Crystal record: ZrMo2N3 (C2/m)

ZrMo2N3 was modelled from ZrNb2N3 (C2/m; itself made from NbN by substitution) by replacing Nb by Mo.

Structure relaxed by PBE in the program VASP. Relaxed separately: the machine-learned potential MACE-MPA-0.

Computing times, on virtual CPUs of a shared server
Method | k-points | One run
PBE (VASP) | 9×5×9 | 3.2 min on 4 CPUs
MACE-MPA-0 | n/a | 1 s on 1 CPU
One run is the wall time to compute the 12-atom cell from scratch, at fixed geometry with those k-points, plus any analysis of its bands, orbitals and charges, which differs between methods.

A machine-learned potential finds that this structure, once disturbed, distorts and gains at least 65 meV per atom. The density of states is a broadened average over interpolated bands, and can be 20% or more from the value at the Fermi level itself.

Property | PBE | MACE-MPA-0
Formation energy (eV/atom) | −0.680 | −0.700
Volume per atom (Å³) | 10.76 | 11.22
Bulk modulus (GPa) | n/a | 270
Density of states within 0.4 eV of E_F (states/eV per atom) | 0.52 | n/a

It has no band gap in PBE, and the states at the Fermi level are mainly Mo d.

At 0 K, MACE-MPA-0 finds it unstable, with imaginary vibration at the zone centre (down to 102i cm⁻¹).

The crystal is monoclinic (C2/m). Its primitive cell in extended XYZ format, in Å:
12
Lattice="0 3.0739 0 -1.684 0 6.1841 6.8697 -1.537 -0.2766" pbc="T T T"
N 3.758 0 2.603
N -0.36 0 1.567
N 2.174 1.537 0.264
N 3.012 0 5.643
N 5.546 1.537 4.341
N 1.427 1.537 3.305
Zr 4.295 1.537 1.061
Zr 0.891 0 4.847
Mo -0.842 1.537 3.092
Mo 1.712 0 1.724
Mo 0 1.537 0
Mo 3.474 1.537 4.183